Crystal record: Cd7Se5Te2 (R3m)

This crystal was modelled from Zn7Se5Te2 (R3m; itself made from ZnSe by substitution) by replacing Zn by Cd.

Method
We optimised the atoms and lattice with plane-wave r2SCAN in our DFT code, keeping the symmetry. We then ran the hybrid HSE06 (our DFT code) on the result.

Computing times, on virtual CPUs of a shared AMD EPYC server
Method | k-points | One run
r2SCAN (our DFT code) | 7×7×7 | 2.2 min on 4 CPUs
r2SCAN+D4 (our DFT code) | 7×7×7 | 3 min on 2 CPUs
TASK (VASP) | 7×7×7 | not given
HSE06 (our DFT code) | 4×4×4 | 73 s on 8 CPUs
HSEsol (our DFT code) | 4×4×4 | 70 s on 8 CPUs
One run is the wall time to compute the 14-atom cell from scratch, at fixed geometry with those k-points, plus any analysis of its bands, orbitals and charges, which differs between methods.

Spin-orbit coupling is left out of the properties listed below, though the crystal holds Te. For the thermal conductivity, force constants were fitted to randomly displaced supercells, with k-meshes of their own, for the phonons' Boltzmann equation with three-phonon, four-phonon and isotope scattering. The crystal is perfect, ordered and at its 0 K volume, and conduction and scattering by electrons are left out. With r2SCAN or PBEsol, half of about 90 measured crystals came within a fifth and nine in ten within a factor of 2, not counting the softest and most anharmonic, for which no value is given. Heat that tunnels between modes is added, by Wigner's formula. Where a gap was too narrow for Born charges, long-range dipole forces are left out, which in tests changed a value by up to about 10%. A random alloy can conduct several times less than an ordered one, and tens of times less if its masses differ widely. A learned potential lacks long-range dipole forces, and is typically 10 to 25% from DFT.

Structure
data_Cd7Se5Te2
_symmetry_space_group_name_H-M 'R3m'
_symmetry_Int_Tables_number 160
_cell_length_a 4.424
_cell_length_b 4.424
_cell_length_c 75.837
_cell_angle_alpha 90
_cell_angle_beta 90
_cell_angle_gamma 120
loop_
_atom_site_label
_atom_site_fract_x
_atom_site_fract_y
_atom_site_fract_z
Cd1 0 0 0.9992
Cd2 0 0 0.7116
Cd3 0 0 0.4302
Cd4 0 0 0.1429
Cd5 0 0 0.8553
Cd6 0 0 0.574
Cd7 0 0 0.2866
Se1 0 0 0.6767
Se2 0 0 0.1078
Se3 0 0 0.8204
Se4 0 0 0.2516
Se5 0 0 0.9641
Te1 0 0 0.3929
Te2 0 0 0.5366

Properties
Band gap (eV): r2SCAN gives 0.53, HSE06 gives 0.92
Formation energy (eV/atom): r2SCAN gives −0.692
Volume per atom (Å³): r2SCAN gives 30.60
Mean lattice thermal conductivity at 300 K (W/(m K)): r2SCAN gives 4.33

In r2SCAN the gap is direct; the valence edge is mainly Te p; the conduction edge is mainly Cd s and Se s. PBEsol in our DFT code disagrees on the band gap, giving 0.03 eV. Local-orbital PBEsol+D3(BJ) in the program SIESTA disagrees on the band gap, giving 0.09 eV.

Stability
At 0 K, r2SCAN finds no imaginary vibration at the zone centre.